Crystal record: FeNiSb6 (C2/m)

The starting structure is Materials Project mp-1224908.

VASP relaxed the atoms and the lattice in PBE, with PBE PAW potentials (Fe_pv, Ni_pv, Sb), a 520 eV cutoff, Gaussian smearing of 0.1 eV and 4×4×4 k-points along the computed cell's own vectors. The spins are collinear and spin–orbit coupling is left out, so no moment has an orbital part. An atom's moment is the part within a sphere round it, so the atoms' moments needn't add up to the cell's.

Computing times, on virtual CPUs of a shared Intel Xeon server
Method | k-points | Work | Runs | Total CPU time
PBE (VASP) | 4×4×4 | 1 cell of 16 atoms, relaxed | 4 | 3.2 h
A total includes any relaxation, mostly from another method's geometry, and further runs for band edges, spin states, other properties or references, whose cells and meshes can differ.

The PBE formation energy is against the pure elements, each relaxed by the same method, and has no fitted corrections. In a test on known compounds, such values lay typically 0.05 eV per atom from measured enthalpies, and over 0.18 in one case of ten. It doesn't show whether the crystal is stable against other compounds.

The crystal is monoclinic, C2/m (No. 12), with a = 12.918 Å, b = 9.152 Å, c = 9.149 Å, β = 134.9°. These and the sites are of the conventional cell, and the computed one has 16 atoms.

Element | Site | Position | Spin moment in PBE (μB)
Fe | 4e | 1/4, 1/4, 0 | 0.00
Ni | 4f | 1/4, 1/4, 1/2 | 0.00
Sb | 4i | 0.3264, 0, 0.1660 | 0.00
Sb | 4i | 0.3411, 0, 0.4989 | 0.00
Sb | 8j | 0.0041, 0.1594, 0.6696 | 0.00
Sb | 8j | 0.1589, 0.3345, 0.1555 | 0.00

Property | Method and value
Net spin moment of the 16-atom cell | PBE gives 0.00 μB
Formation energy | PBE gives −0.136 eV/atom
Volume | PBE gives 23.96 Å³ per atom

In PBE the state given has no atom with a moment of 0.1 μB or more, and a gap at the computed k-points. Its spins started with sizes of 3 μB on Fe and 1.5 μB on Ni. The crystal was first relaxed from a start with parallel spins, and two other patterns of signs were then tried at that geometry. Both ended with much the same moments as the first. An order that wasn't tried may lie lower. The relaxation kept the symmetry of the atoms and their starting spins. Any distortions of under 0.02 Å were then averaged out.